Relaxed structures: Ta2WSe2Te4

One point defect at a time was put into Ta2WSe2Te4: Ta-on-Te antisite (site 3 of 4); Ta vacancy (site 1 of 2); Ta vacancy (site 2 of 2). The perfect cell has 36 atoms. Its lattice was held, and the atoms relaxed.

A neutral Ta-on-Te antisite (site 3 of 4) in Ta2WSe2Te4 (P3m1), 36-atom cell, relaxed in r2SCAN+rVV10 (doubtful: the result may have an error that comes from the set-up or the analysis):
{"group": "P3m1", "cell": {"a": 7.079, "c": 21.323}, "sites": [["Se", "1a", 0, 0, 0.2796], ["Se", "1a", 0, 0, 0.4284], ["Se", "3d", 0.0004, 0.5002, 0.4283], ["Se", "3d", 0.5001, 0.0002, 0.2791], ["Ta", "1a", 0, 0, 0.671], ["Ta", "1a", 0, 0, 0.9076], ["Ta", "1b", "1/3", "2/3", 0.9993], ["Ta", "3d", 0.3057, 0.1528, 0.9977], ["Ta", "3d", 0.5085, 0.017, 0.6735], ["Te", "1a", 0, 0, 0.0949], ["Te", "1b", "1/3", "2/3", 0.5902], ["Te", "1b", "1/3", "2/3", 0.756], ["Te", "3d", 0.0036, 0.5018, 0.9104], ["Te", "3d", 0.3281, 0.1641, 0.7617], ["Te", "3d", 0.3334, 0.1667, 0.5839], ["Te", "3d", 0.5002, 0.0004, 0.0849], ["W", "1b", "1/3", "2/3", 0.3536], ["W", "3d", 0.3336, 0.1668, 0.3538]]}

A neutral Ta-on-Te antisite (site 3 of 4) in Ta2WSe2Te4 (P3m1), 36-atom cell, relaxed in rVV10 (doubtful: the result may have an error that comes from the set-up or the analysis):
{"group": "P3m1", "cell": {"a": 7.184, "c": 21.324}, "sites": [["Se", "1a", 0, 0, 0.2763], ["Se", "1a", 0, 0, 0.4279], ["Se", "3d", 0.0001, 0.5, 0.4276], ["Se", "3d", 0.5001, 0.0001, 0.2757], ["Ta", "1a", 0, 0, 0.669], ["Ta", "1a", 0, 0, 0.9104], ["Ta", "1b", "1/3", "2/3", 0.0037], ["Ta", "3d", 0.0123, 0.5062, 0.6712], ["Ta", "3d", 0.3039, 0.152, 0.0018], ["Te", "1a", 0, 0, 0.1012], ["Te", "1b", "1/3", "2/3", 0.5788], ["Te", "1b", "1/3", "2/3", 0.7628], ["Te", "3d", 0.0029, 0.5014, 0.9134], ["Te", "3d", 0.3313, 0.1656, 0.7587], ["Te", "3d", 0.3362, 0.1681, 0.5825], ["Te", "3d", 0.5004, 0.0009, 0.0904], ["W", "1b", "1/3", "2/3", 0.3516], ["W", "3d", 0.3335, 0.1668, 0.3518]]}

A neutral Ta vacancy (site 1 of 2) in Ta2WSe2Te4 (P3m1), 36-atom cell, relaxed in r2SCAN+rVV10:
{"group": "P3m1", "cell": {"a": 7.079, "c": 21.323}, "sites": [["Se", "1a", 0, 0, 0.2769], ["Se", "1a", 0, 0, 0.426], ["Se", "3d", 0.0002, 0.5001, 0.4261], ["Se", "3d", 0.5, 0, 0.2771], ["Ta", "1a", 0, 0, 0.6687], ["Ta", "3d", 0.357, 0.1785, 0.0043], ["Ta", "3d", 0.5101, 0.0202, 0.6688], ["Te", "1a", 0, 0, 0.0866], ["Te", "1a", 0, 0, 0.9224], ["Te", "1b", "1/3", "2/3", 0.5863], ["Te", "1b", "1/3", "2/3", 0.7507], ["Te", "3d", 0.0015, 0.5007, 0.9153], ["Te", "3d", 0.3308, 0.1654, 0.7579], ["Te", "3d", 0.3315, 0.1658, 0.5795], ["Te", "3d", 0.5012, 0.0023, 0.0948], ["W", "1b", "1/3", "2/3", 0.3516], ["W", "3d", 0.3333, 0.1667, 0.3515]]}

A neutral Ta vacancy (site 1 of 2) in Ta2WSe2Te4 (P3m1), 36-atom cell, relaxed in rVV10:
{"group": "P3m1", "cell": {"a": 7.184, "c": 21.324}, "sites": [["Se", "1a", 0, 0, 0.2739], ["Se", "1a", 0, 0, 0.4258], ["Se", "3d", 0.0002, 0.5001, 0.4259], ["Se", "3d", 0.5, 0, 0.2742], ["Ta", "1a", 0, 0, 0.6685], ["Ta", "3d", 0.3574, 0.1787, 0.0063], ["Ta", "3d", 0.5104, 0.0207, 0.6687], ["Te", "1a", 0, 0, 0.0899], ["Te", "1a", 0, 0, 0.9231], ["Te", "1b", "1/3", "2/3", 0.5848], ["Te", "1b", "1/3", "2/3", 0.7519], ["Te", "3d", 0.0002, 0.5001, 0.0979], ["Te", "3d", 0.0013, 0.5007, 0.9156], ["Te", "3d", 0.3305, 0.1652, 0.7595], ["Te", "3d", 0.3316, 0.1658, 0.5777], ["W", "1b", "1/3", "2/3", 0.35], ["W", "3d", 0.3333, 0.1666, 0.35]]}

A neutral Ta vacancy (site 2 of 2) in Ta2WSe2Te4 (P3m1), 36-atom cell, relaxed in r2SCAN+rVV10:
{"group": "P3m1", "cell": {"a": 7.079, "c": 21.323}, "sites": [["Se", "1a", 0, 0, 0.2762], ["Se", "1a", 0, 0, 0.4252], ["Se", "3d", 0.0003, 0.5001, 0.4254], ["Se", "3d", 0.5, 0, 0.2764], ["Ta", "1b", "1/3", "2/3", 0.0048], ["Ta", "3d", 0.3537, 0.1769, 0.0043], ["Ta", "3d", 0.5116, 0.0232, 0.6697], ["Te", "1a", 0, 0, 0.0869], ["Te", "1a", 0, 0, 0.9226], ["Te", "1b", "1/3", "2/3", 0.5873], ["Te", "1b", "1/3", "2/3", 0.7517], ["Te", "3d", 0.0015, 0.5008, 0.0939], ["Te", "3d", 0.003, 0.5015, 0.9155], ["Te", "3d", 0.3332, 0.1666, 0.5802], ["Te", "3d", 0.3338, 0.1669, 0.7593], ["W", "1b", "1/3", "2/3", 0.3508], ["W", "3d", 0.3333, 0.1666, 0.3508]]}

A neutral Ta vacancy (site 2 of 2) in Ta2WSe2Te4 (P3m1), 36-atom cell, relaxed in rVV10:
{"group": "P3m1", "cell": {"a": 7.184, "c": 21.324}, "sites": [["Se", "1a", 0, 0, 0.2734], ["Se", "1a", 0, 0, 0.4252], ["Se", "3d", 0.0003, 0.5002, 0.4254], ["Se", "3d", 0.5, 0, 0.2737], ["Ta", "1b", "1/3", "2/3", 0.0066], ["Ta", "3d", 0.3546, 0.1773, 0.0061], ["Ta", "3d", 0.5116, 0.0233, 0.6694], ["Te", "1a", 0, 0, 0.0899], ["Te", "1a", 0, 0, 0.923], ["Te", "1b", "1/3", "2/3", 0.5857], ["Te", "1b", "1/3", "2/3", 0.7527], ["Te", "3d", 0.0016, 0.5008, 0.0974], ["Te", "3d", 0.0031, 0.5016, 0.9155], ["Te", "3d", 0.332, 0.166, 0.7602], ["Te", "3d", 0.3331, 0.1665, 0.5783], ["W", "1b", "1/3", "2/3", 0.3494], ["W", "3d", 0.3333, 0.1666, 0.3494]]}
